Hf5NbPd4Al6 (Amm2)

This crystal was modelled from Hf3Pd2In3 (P-62m) by replacing In by Al, then replacing 16.7% of the Hf by Nb in an ordered pattern.

Structure relaxed by r2SCAN in our DFT code. Relaxed separately: the hybrid HSE06 (our DFT code), PBEsol (our DFT code) and the machine-learned potential PET-OMAD-S.

Computing times, on virtual CPUs of a shared AMD EPYC server
Method | k-points | One run
r2SCAN (our DFT code) | 5×5×5 | 2.4 min on 1 CPU
PBEsol (our DFT code) | 5×5×5 | 1.9 min on 1 CPU
r2SCAN+SOC (our DFT code) | 5×5×5 | 2.5 min on 4 CPUs
mBEEF (VASP) | 5×5×5 | not given
HSE06 (our DFT code) | 5×5×5 | 1.7 min on 12 CPUs
HSE12s (our DFT code) | 5×5×5 | 87 s on 12 CPUs
PET-OMAD-S | n/a | under 1 s on 1 CPU
One run is the wall time to compute the 16-atom cell from scratch, at fixed geometry with those k-points, plus any analysis of its bands, orbitals and charges, which differs between methods.

A machine-learned potential finds that this structure, once disturbed, distorts and gains at least 10 meV per atom. HSE06 tends to make a metal's bands too wide and its moments too large, so a GGA is often nearer to measurement. The density of states is a broadened average over interpolated bands, and can be 20% or more from the value at the Fermi level itself.

data_Hf5NbPd4Al6
_symmetry_space_group_name_H-M 'Amm2'
_symmetry_Int_Tables_number 38
_cell_length_a 6.51
_cell_length_b 12.397
_cell_length_c 7.134
_cell_angle_alpha 90
_cell_angle_beta 90
_cell_angle_gamma 90
loop_
_atom_site_label
_atom_site_fract_x
_atom_site_fract_y
_atom_site_fract_z
Pd1 0.2488 0.3321 0.0031
Al1 0.2355 0 0.7626
Al2 0.243 0.1133 0.1178
Nb1 0 0 0.3885
Hf1 0.5 0 0.4004
Hf2 0 0.2968 0.2979
Hf3 0.5 0.3 0.3032

Method | Formation energy (eV/atom) | Volume per atom (Å³) | Density of states within 0.4 eV of E_F (states/eV per atom)
r2SCAN | −0.514 | 17.99 | 0.53
HSE06 | −0.571 | 18.04 | 0.42
PBEsol | −0.497 | 17.71 | 0.59
PET-OMAD-S | −0.502 | 17.68 | n/a

It has no band gap in r2SCAN. It has none in HSE06 or HSE12s either.

At 0 K, PET-OMAD-S finds it unstable, with imaginary vibration at the zone centre (down to 43i cm⁻¹).